Relaxed structures: Al2Cu

Films of Al2Cu with (110) faces were cut to different thicknesses. Each has the bulk's composition, and bare surfaces. The in-plane lattice was held at the bulk's, and all atoms relaxed.

The (110) surface of Al2Cu (Fm-3m), 4.1 Å film, relaxed in PBEsol (GPAW):
6
Lattice="4.0576 0 0 0 5.7383 0 0 0 15.0256" pbc="T T F"
Cu 2.029 0 6.466
Al 0 1.436 6.555
Al 0 4.302 6.555
Al 2.029 1.433 8.471
Al 2.029 4.306 8.471
Cu 0 2.869 8.56
